Relaxed structures from a DFT study of Au on Ti's site in TiO2 (P42/mnm)

They can include metastable forms and reference structures, such as a clean host or a free molecule. Learned potentials proposed many of the starting structures, and made any amorphous part.

A periodic cell (AuO52Ti25, charge -1, net moment 2 μB), relaxed in DD-RSH-CAM:
78
Lattice="9.1927 0 -2.9531 0 4.5963 -8.8593 4.5963 9.1927 0" pbc="T T T"
Ti 6.882 6.898 -10.338
O 10.071 8.298 -10.324
O 8.294 10.066 -10.338
Ti 11.469 11.47 -10.328
O 10.063 12.9 -10.323
O 8.219 5.558 -10.144
Ti 4.607 4.633 -8.858
O 10.601 6.015 -8.857
O 1.485 6.084 -8.858
O 3.21 7.82 -8.857
Ti 4.586 9.179 -8.862
Ti 9.179 9.181 -8.854
O 5.993 10.627 -8.857
O 10.569 10.591 -8.85
O 7.758 12.392 -8.858
O 12.352 12.375 -8.862
Ti 9.183 4.595 -8.842
O 5.956 6.028 -8.837
O 7.755 7.811 -8.837
O 5.467 3.715 -7.393
O 3.695 5.489 -7.369
O 8.285 5.5 -7.355
Ti 2.304 6.915 -7.365
Ti 6.909 6.897 -7.368
Ti 11.478 6.899 -7.383
O 5.479 8.321 -7.386
O 10.071 8.299 -7.38
O 3.697 10.092 -7.377
O 8.292 10.077 -7.377
O 12.888 10.095 -7.411
Ti 6.899 11.494 -7.392
Ti 11.481 11.49 -7.384
O 0.948 3.635 -7.19
O 3.216 3.176 -5.884
O 7.749 3.215 -5.933
Ti 4.579 4.578 -5.908
Ti 9.167 4.579 -5.897
O 5.995 6.005 -5.905
O 10.58 5.995 -5.918
O 3.189 7.797 -5.893
O 7.774 7.788 -5.905
Ti 4.607 9.209 -5.914
Ti 9.189 9.217 -5.902
O 6.02 10.577 -5.878
O 10.553 10.618 -5.926
O 12.82 10.157 -4.62
O 5.483 8.294 -4.455
Ti 2.29 2.302 -4.428
Ti 6.87 2.299 -4.419
O 0.881 3.698 -4.398
O 5.477 3.715 -4.433
O 10.071 3.701 -4.434
O 3.698 5.493 -4.431
O 8.289 5.473 -4.424
Ti 6.864 6.892 -4.442
Ti 11.465 6.878 -4.446
O 10.074 8.303 -4.441
O 8.301 10.078 -4.418
Au 9.182 0.002 -2.953
O 6.01 1.4 -2.952
O 3.2 3.202 -2.96
O 7.776 3.168 -2.953
Ti 4.588 4.613 -2.96
Ti 9.182 4.612 -2.952
O 6.013 5.981 -2.973
O 10.56 5.973 -2.954
O 12.284 7.709 -2.952
O 3.168 7.777 -2.954
O 7.814 7.765 -2.974
Ti 4.584 9.199 -2.969
Ti 9.165 9.156 -2.954
O 1.418 1.418 -2.949
O 5.55 8.234 -1.665
O 3.705 0.894 -1.488
Ti 2.304 2.315 -1.485
O 5.475 3.726 -1.472
O 3.698 5.495 -1.488
Ti 6.884 6.896 -1.475
